Crystal record: NbWTi2C4 (R3m)

NbWTi2C4 was derived from TaWTi2C4 (R3m; itself made from TaC by substitution) by replacing Ta by Nb.

Structure relaxed by r2SCAN in our DFT code. Relaxed separately: the hybrid HSE06 (our DFT code) and PBEsol (our DFT code).

Computing times, on virtual CPUs of a shared AMD EPYC server
Method | k-points | One run
r2SCAN (our DFT code) | 14×14×14 | 2.4 min on 1 CPU
PBEsol (our DFT code) | 14×14×14 | 1.8 min on 1 CPU
HSE06 (our DFT code) | 11×11×11 | 54 s on 12 CPUs
RPA@r2SCAN (VASP) | n/a | not given
One run is the wall time to compute the 8-atom cell from scratch, at fixed geometry with those k-points, plus any analysis of its bands, orbitals and charges, which differs between methods. The RPA's time for a cell covers about twenty starts of its program, on the primitive cell and several k-meshes, which count as one run.

The formation energy's elemental references include diamond-cubic C. HSE06 tends to make a metal's bands too wide and its moments too large, so a GGA is often nearer to measurement. The density of states is a broadened average over interpolated bands, and can be 20% or more from the value at the Fermi level itself.

The crystal is trigonal (R3m). Its primitive cell in JSON:
{"lattice_angstrom": [[-3.0918, 0.0, 0.0], [1.5459, -2.6775, 0.0], [1.5459, 0.8925, 10.1137]], "species": ["C", "C", "C", "C", "Ti", "Ti", "Nb", "W"], "fractional": [[0.249, 0.6245, 0.8735], [0.7512, 0.8756, 0.6269], [0.2532, 0.1266, 0.3799], [0.7462, 0.3731, 0.1194], [0.4988, 0.2494, 0.7483], [0.0027, 0.5013, 0.504], [0.5008, 0.7504, 0.2512], [0.998, 0.999, 0.997]]}

Property | r2SCAN | HSE06 | PBEsol
Formation energy (eV/atom) | −0.690 | −0.665 | −0.627
Volume per atom (Å³) | 10.47 | 10.29 | 10.26
Bulk modulus (GPa) | n/a | n/a | 308
Density of states at E_F (states/eV per atom) | 0.34 | 0.26 | 0.35

It has no band gap in r2SCAN, and the states at the Fermi level are mainly Ti d, W d, C p and Nb d. It has none in HSE06 either.

At 0 K, r2SCAN finds no imaginary vibration at the zone centre, though the machine-learned potential PET-OMAD-S finds it unstable, with imaginary vibration in a supercell of 32 atoms (down to 108i cm⁻¹). The RPA's numerical error is about 5 meV per atom in a crystal with a clear gap and 15 in one without, or at times three times that, so it doesn't resolve smaller differences. In RPA@r2SCAN (VASP), at the r2SCAN geometry, this crystal's formation energy from the elements is −0.618 eV/atom.